Crystal record: In3Al2P3Sb2 (R3m)

The starting structure is that of InP (F-43m), with 2/5 of the P replaced by Sb and 2/5 of the In replaced by Al in one ordered arrangement.

How was it computed?
We optimised the atoms and lattice with plane-wave r2SCAN in VASP, keeping the symmetry. We then ran the hybrid HSE06 (VASP) on the result. For comparison we relaxed it with PBEsol (VASP) and the machine-learned potential PET-OMat-S+D3(BJ).

Computing times, on virtual CPUs of a shared AMD EPYC server
Method | k-points | One run
r2SCAN (VASP) | 7×7×7 | 3.8 min on 4 CPUs
PBEsol (VASP) | 7×7×7 | 5.8 min on 1 CPU
HSEsol (VASP) | 4×4×4 | 14 min on 16 CPUs
HSE06 (VASP) | 4×4×4 | 19 min on 16 CPUs
PET-OMat-S+D3(BJ) | n/a | under 1 s on 1 CPU
One run is the wall time to compute the 10-atom cell from scratch, at fixed geometry with those k-points, plus any analysis of its bands, orbitals and charges, which differs between methods. Semilocal runs correct the energies, forces and stresses of HSE06 (VASP) for a coarse k-mesh, and a single run's time leaves them out.

Spin-orbit coupling is left out of the properties listed below, though the crystal holds Sb. The formation energy's elemental references include orthorhombic P. The HSE06 k-mesh is coarse, which can put its gap about 0.1 eV off.

What does the calculation predict?
Property | r2SCAN | HSE06 | PBEsol | PET-OMat-S+D3(BJ)
Band gap (eV) | 0.03 | 0.31 | 0.00 | n/a
Formation energy (eV/atom) | −0.317 | n/a | −0.162 | −0.138
Volume per atom (Å³) | 27.07 | n/a | 26.79 | 26.75
Bulk modulus (GPa) | n/a | n/a | n/a | 58
Highest TO phonon at Γ (cm⁻¹) | n/a | n/a | 414 | 430

The r2SCAN gap is so narrow that the bands may be crossed or inverted.

What is known of its stability?
At 0 K, PBEsol finds no imaginary vibration at the zone centre.

Where are the atoms?
The crystal is trigonal (R3m). Its primitive cell in fractional coordinates:
a, b, c = 4.239, 4.239, 17.567 Å; α, β, γ = 90°, 96.93°, 120°
Al 0.202 0.601 0.803
Al 0.8023 0.4012 0.2035
P 0.2907 0.1453 0.436
P 0.4936 0.7468 0.2404
P 0.712 0.356 0.0679
In 0.0135 0.0068 0.0203
In 0.3879 0.194 0.5819
In 0.5923 0.7962 0.3885
Sb 0.9051 0.9526 0.8577
Sb 0.1005 0.5503 0.6508